Relaxed structures: CaIn2O4

In CaIn2O4, one Ca atom in 4 was replaced by Sc, Ag or La. All runs used one cell of 28 atoms, in which the atoms and the lattice relaxed.

CaIn2O4 (I41/amd), relaxed in PBEsol (VASP):
{"group": "I4_1/amd", "origin": 2, "cell": {"a": 6.561, "c": 9.278}, "sites": [["Ca", "4b", 0, 0.25, 0.375], ["In", "8c", 0, 0, 0], ["O", "16h", 0, 0.0271, 0.7635]]}

Sc substituting for Ca in CaIn2O4 (I41/amd), 1 in 4, relaxed in PBEsol (VASP):
{"group": "P-4m2", "cell": {"a": 6.54, "c": 9.286}, "sites": [["Ca", "1d", 0, 0, 0.5], ["Ca", "2g", 0, 0.5, 0.2491], ["In", "4j", 0, 0.2496, 0.8784], ["In", "4k", 0.2525, 0.5, 0.6264], ["O", "4j", 0, 0.2235, 0.1112], ["O", "4j", 0, 0.2791, 0.6455], ["O", "4k", 0.244, 0.5, 0.8754], ["O", "4k", 0.2756, 0.5, 0.3891], ["Sc", "1b", 0.5, 0.5, 0]]}

Ag substituting for Ca in CaIn2O4 (I41/amd), 1 in 4, spin-polarized, relaxed in PBEsol (VASP):
{"group": "P-4m2", "cell": {"a": 6.556, "c": 9.244}, "sites": [["Ag", "1b", 0.5, 0.5, 0], ["Ca", "1d", 0, 0, 0.5], ["Ca", "2g", 0, 0.5, 0.2462], ["In", "4j", 0, 0.249, 0.8765], ["In", "4k", 0.2513, 0.5, 0.6256], ["O", "4j", 0, 0.2206, 0.1123], ["O", "4j", 0, 0.2781, 0.6395], ["O", "4k", 0.2222, 0.5, 0.8643], ["O", "4k", 0.2764, 0.5, 0.3885]]}

La substituting for Ca in CaIn2O4 (I41/amd), 1 in 4, relaxed in PBEsol (VASP):
{"group": "P-4m2", "cell": {"a": 6.616, "c": 9.359}, "sites": [["Ca", "1d", 0, 0, 0.5], ["Ca", "2g", 0, 0.5, 0.2529], ["In", "4j", 0, 0.2448, 0.8725], ["In", "4k", 0.2483, 0.5, 0.6209], ["La", "1b", 0.5, 0.5, 0], ["O", "4j", 0, 0.2264, 0.1094], ["O", "4j", 0, 0.2775, 0.6386], ["O", "4k", 0.2197, 0.5, 0.8597], ["O", "4k", 0.2797, 0.5, 0.3863]]}
